Relaxed structures: O

The crystal structure of O at 4 GPa was changed from I4/mmm to C2/c or Fmmm. The composition was held, and the atoms and the lattice relaxed at 4 GPa within each structure's symmetry.

O (I4/mmm), at 4 GPa, started as I4/mmm, relaxed in r2SCAN+rVV10 (VASP):
{"group": "I4/mmm", "cell": {"a": 2.302, "c": 6.99}, "sites": [["O", "4e", 0, 0, 0.0872]]}
